Relaxed structures: Sc4GeN3

In Sc4GeN3, one Ge atom in 6 was replaced by In, Sn or Pb. All runs used one cell of 48 atoms, in which the atoms and the lattice relaxed.

Sc4GeN3 (P63/mmc), relaxed in HSE06:
{"group": "P6_3/mmc", "cell": {"a": 3.204, "c": 23.825}, "sites": [["Ge", "2c", "1/3", "2/3", 0.25], ["N", "2a", 0, 0, 0], ["N", "4f", "1/3", "2/3", 0.6105], ["Sc", "4e", 0, 0, 0.1584], ["Sc", "4f", "1/3", "2/3", 0.0527]]}

In substituting for Ge in Sc4GeN3 (P63/mmc), 1 in 6, relaxed in r2SCAN:
{"group": "P-62m", "cell": {"a": 5.567, "c": 24.091}, "sites": [["Ge", "2d", "1/3", "2/3", 0.5], ["Ge", "3f", 0, 0.6669, 0], ["In", "1b", 0, 0, 0.5], ["N", "2e", 0, 0, 0.138], ["N", "4h", "1/3", "2/3", 0.138], ["N", "6i", 0, 0.3332, 0.2475], ["N", "6i", 0, 0.6663, 0.3572], ["Sc", "2e", 0, 0, 0.2996], ["Sc", "4h", "1/3", "2/3", 0.2994], ["Sc", "6i", 0, 0.3334, 0.0905], ["Sc", "6i", 0, 0.3353, 0.4041], ["Sc", "6i", 0, 0.6667, 0.1951]]}

In substituting for Ge in Sc4GeN3 (P63/mmc), 1 in 6, relaxed in PBEsol:
{"group": "P-62m", "cell": {"a": 5.518, "c": 24.0}, "sites": [["Ge", "2d", "1/3", "2/3", 0.5], ["Ge", "3f", 0, 0.6666, 0], ["In", "1b", 0, 0, 0.5], ["N", "2e", 0, 0, 0.1385], ["N", "4h", "1/3", "2/3", 0.1385], ["N", "6i", 0, 0.3332, 0.2478], ["N", "6i", 0, 0.6665, 0.3572], ["Sc", "2e", 0, 0, 0.2997], ["Sc", "4h", "1/3", "2/3", 0.2996], ["Sc", "6i", 0, 0.3333, 0.0915], ["Sc", "6i", 0, 0.3356, 0.4039], ["Sc", "6i", 0, 0.6667, 0.1957]]}

In substituting for Ge in Sc4GeN3 (P63/mmc), 1 in 6, relaxed in r2SCAN+SOC:
{"group": "P-62m", "cell": {"a": 5.567, "c": 24.089}, "sites": [["Ge", "2c", "1/3", "2/3", 0], ["Ge", "3g", 0, 0.3331, 0.5], ["In", "1a", 0, 0, 0], ["N", "2e", 0, 0, 0.362], ["N", "4h", "1/3", "2/3", 0.362], ["N", "6i", 0, 0.3337, 0.1428], ["N", "6i", 0, 0.6668, 0.2524], ["Sc", "2e", 0, 0, 0.2004], ["Sc", "4h", "1/3", "2/3", 0.2005], ["Sc", "6i", 0, 0.3333, 0.3049], ["Sc", "6i", 0, 0.6647, 0.0958], ["Sc", "6i", 0, 0.6666, 0.4095]]}

In substituting for Ge in Sc4GeN3 (P63/mmc), 1 in 6, relaxed in HSE06:
{"group": "P-62m", "cell": {"a": 5.553, "c": 24.068}, "sites": [["Ge", "2d", "1/3", "2/3", 0.5], ["Ge", "3f", 0, 0.6666, 0], ["In", "1b", 0, 0, 0.5], ["N", "2e", 0, 0, 0.1381], ["N", "4h", "1/3", "2/3", 0.1381], ["N", "6i", 0, 0.3332, 0.2475], ["N", "6i", 0, 0.6661, 0.3571], ["Sc", "2e", 0, 0, 0.2994], ["Sc", "4h", "1/3", "2/3", 0.2993], ["Sc", "6i", 0, 0.3333, 0.0906], ["Sc", "6i", 0, 0.335, 0.4039], ["Sc", "6i", 0, 0.6667, 0.1951]]}

Sn substituting for Ge in Sc4GeN3 (P63/mmc), 1 in 6, relaxed in r2SCAN:
{"group": "P-62m", "cell": {"a": 5.57, "c": 24.029}, "sites": [["Ge", "2d", "1/3", "2/3", 0.5], ["Ge", "3f", 0, 0.3342, 0], ["N", "2e", 0, 0, 0.1383], ["N", "4h", "1/3", "2/3", 0.1383], ["N", "6i", 0, 0.3329, 0.3579], ["N", "6i", 0, 0.6667, 0.248], ["Sc", "2e", 0, 0, 0.3003], ["Sc", "4h", "1/3", "2/3", 0.3001], ["Sc", "6i", 0, 0.3333, 0.1955], ["Sc", "6i", 0, 0.6633, 0.4049], ["Sc", "6i", 0, 0.6667, 0.0906], ["Sn", "1b", 0, 0, 0.5]]}

Sn substituting for Ge in Sc4GeN3 (P63/mmc), 1 in 6, relaxed in PBEsol:
{"group": "P-62m", "cell": {"a": 5.52, "c": 23.968}, "sites": [["Ge", "2c", "1/3", "2/3", 0], ["Ge", "3g", 0, 0.3333, 0.5], ["N", "2e", 0, 0, 0.3613], ["N", "4h", "1/3", "2/3", 0.3614], ["N", "6i", 0, 0.3328, 0.1423], ["N", "6i", 0, 0.6666, 0.2519], ["Sc", "2e", 0, 0, 0.1999], ["Sc", "4h", "1/3", "2/3", 0.2001], ["Sc", "6i", 0, 0.3333, 0.304], ["Sc", "6i", 0, 0.6636, 0.096], ["Sc", "6i", 0, 0.6666, 0.4082], ["Sn", "1a", 0, 0, 0]]}

Sn substituting for Ge in Sc4GeN3 (P63/mmc), 1 in 6, relaxed in r2SCAN+SOC:
{"group": "P-62m", "cell": {"a": 5.57, "c": 24.029}, "sites": [["Ge", "2d", "1/3", "2/3", 0.5], ["Ge", "3f", 0, 0.6645, 0], ["N", "2e", 0, 0, 0.1383], ["N", "4h", "1/3", "2/3", 0.1383], ["N", "6i", 0, 0.3333, 0.248], ["N", "6i", 0, 0.6671, 0.3579], ["Sc", "2e", 0, 0, 0.3004], ["Sc", "4h", "1/3", "2/3", 0.3001], ["Sc", "6i", 0, 0.3332, 0.0907], ["Sc", "6i", 0, 0.3366, 0.4049], ["Sc", "6i", 0, 0.6667, 0.1956], ["Sn", "1b", 0, 0, 0.5]]}

Sn substituting for Ge in Sc4GeN3 (P63/mmc), 1 in 6, relaxed in HSE06:
{"group": "P-62m", "cell": {"a": 5.556, "c": 23.993}, "sites": [["Ge", "2d", "1/3", "2/3", 0.5], ["Ge", "3f", 0, 0.6595, 0], ["N", "2e", 0, 0, 0.1384], ["N", "4h", "1/3", "2/3", 0.1384], ["N", "6i", 0, 0.3333, 0.2481], ["N", "6i", 0, 0.6669, 0.3579], ["Sc", "2e", 0, 0, 0.3004], ["Sc", "4h", "1/3", "2/3", 0.3001], ["Sc", "6i", 0, 0.3329, 0.0908], ["Sc", "6i", 0, 0.3364, 0.4049], ["Sc", "6i", 0, 0.6666, 0.1957], ["Sn", "1b", 0, 0, 0.5]]}

Pb substituting for Ge in Sc4GeN3 (P63/mmc), 1 in 6, relaxed in r2SCAN:
{"group": "P-62m", "cell": {"a": 5.576, "c": 24.053}, "sites": [["Ge", "2c", "1/3", "2/3", 0], ["Ge", "3g", 0, 0.3333, 0.5], ["N", "2e", 0, 0, 0.3619], ["N", "4h", "1/3", "2/3", 0.3619], ["N", "6i", 0, 0.3326, 0.1425], ["N", "6i", 0, 0.6666, 0.2523], ["Pb", "1a", 0, 0, 0], ["Sc", "2e", 0, 0, 0.2001], ["Sc", "4h", "1/3", "2/3", 0.2005], ["Sc", "6i", 0, 0.3332, 0.3048], ["Sc", "6i", 0, 0.6619, 0.0959], ["Sc", "6i", 0, 0.6666, 0.4095]]}

Pb substituting for Ge in Sc4GeN3 (P63/mmc), 1 in 6, relaxed in PBEsol:
{"group": "P-62m", "cell": {"a": 5.525, "c": 23.997}, "sites": [["Ge", "2c", "1/3", "2/3", 0], ["Ge", "3g", 0, "1/3", 0.5], ["N", "2e", 0, 0, 0.3616], ["N", "4h", "1/3", "2/3", 0.3616], ["N", "6i", 0, 0.3325, 0.1428], ["N", "6i", 0, 0.6666, 0.2523], ["Pb", "1a", 0, 0, 0], ["Sc", "2e", 0, 0, 0.2004], ["Sc", "4h", "1/3", "2/3", 0.2007], ["Sc", "6i", 0, 0.3332, 0.3043], ["Sc", "6i", 0, 0.6623, 0.0968], ["Sc", "6i", 0, 0.6666, 0.4083]]}

Pb substituting for Ge in Sc4GeN3 (P63/mmc), 1 in 6, relaxed in r2SCAN+SOC:
{"group": "P-62m", "cell": {"a": 5.576, "c": 24.038}, "sites": [["Ge", "2c", "1/3", "2/3", 0], ["Ge", "3g", 0, 0.3335, 0.5], ["N", "2e", 0, 0, 0.3618], ["N", "4h", "1/3", "2/3", 0.3619], ["N", "6i", 0, 0.3326, 0.1422], ["N", "6i", 0, 0.6666, 0.2522], ["Pb", "1a", 0, 0, 0], ["Sc", "2e", 0, 0, 0.1999], ["Sc", "4h", "1/3", "2/3", 0.2003], ["Sc", "6i", 0, 0.3332, 0.3046], ["Sc", "6i", 0, 0.662, 0.0956], ["Sc", "6i", 0, 0.6666, 0.4094]]}

Pb substituting for Ge in Sc4GeN3 (P63/mmc), 1 in 6, relaxed in HSE06:
{"group": "P-62m", "cell": {"a": 5.562, "c": 24.016}, "sites": [["Ge", "2d", "1/3", "2/3", 0.5], ["Ge", "3f", 0, 0.6663, 0], ["N", "2e", 0, 0, 0.1382], ["N", "4h", "1/3", "2/3", 0.1382], ["N", "6i", 0, 0.3334, 0.2477], ["N", "6i", 0, 0.6673, 0.3575], ["Pb", "1b", 0, 0, 0.5], ["Sc", "2e", 0, 0, 0.2999], ["Sc", "4h", "1/3", "2/3", 0.2995], ["Sc", "6i", 0, 0.3333, 0.0906], ["Sc", "6i", 0, 0.3379, 0.4041], ["Sc", "6i", 0, 0.6668, 0.1953]]}
